Tetragonal PbZn3Te4 from first principles

This crystal was modelled from BeZn3Te4 (I-42m) by replacing Be by Pb.

VASP relaxed the cell in PBEsol, with PBE PAW potentials (Zn, Te, Pb_d), a 450 eV cutoff, Gaussian smearing of 0.02 eV. A copy was also relaxed with the hybrid HSE06 (VASP), the machine-learned potential PET-OMAD-S+D3(BJ) and r2SCAN (GPAW).

Computing times, on virtual CPUs of a shared Intel Xeon server
Method | k-points | One run
PBEsol (VASP) | 5×5×5 | not given
r2SCAN (GPAW) | 5×5×5 | 20 min on 8 CPUs
r2SCAN0 (VASP) | 3×3×3 | not given
HSE06 (VASP) | 3×3×3 | not given
PET-OMAD-S+D3(BJ) | n/a | under 1 s on 1 CPU
One run is the wall time to compute the 8-atom cell from scratch, at fixed geometry with those k-points, plus any analysis of its bands, orbitals and charges, which differs between methods. Semilocal runs correct the energies, forces and stresses of HSE06 (VASP) for a coarse k-mesh, and a single run's time leaves them out.

Spin-orbit coupling is left out of the properties listed below, though the crystal holds Pb and Te. The HSE06 k-mesh is coarse, which can put its gap about 0.05 eV off.

data_PbZn3Te4
_symmetry_space_group_name_H-M 'I-42m'
_symmetry_Int_Tables_number 121
_cell_length_a 6.383
_cell_length_b 6.383
_cell_length_c 12.54
_cell_angle_alpha 90
_cell_angle_beta 90
_cell_angle_gamma 90
loop_
_atom_site_label
_atom_site_fract_x
_atom_site_fract_y
_atom_site_fract_z
Pb1 0 0 0.5
Zn1 0 0 0
Zn2 0 0.5 0.25
Te1 0.2195 0.2195 0.1386

Zn has 4 Te at 2.64 to 2.67 Å.

Property | PBEsol | HSE06 | PET-OMAD-S+D3(BJ) | r2SCAN
Band gap (eV) | 0.37 | 1.07 | n/a | 0.71
Formation energy (eV/atom) | −0.265 | −0.458 | −0.167 | n/a
Volume per atom (Å³) | 31.93 | 33.12 | 30.90 | 32.51
Harmonic-mean electron mass (m_e) | 0.199 | n/a | n/a | n/a
Harmonic-mean hole mass (m_e) | 0.52 | n/a | n/a | n/a
Highest TO phonon at Γ (cm⁻¹) | 187 | n/a | 205 | 179

In PBEsol the gap is indirect; the valence edge is mainly Te p. r2SCAN0 typically makes a semiconductor's gap 0.7 eV too wide. The hybrid r2SCAN0 in the program VASP disagrees on the band gap, giving 1.88 eV.

At 0 K, PBEsol finds almost no stiffness against one strain.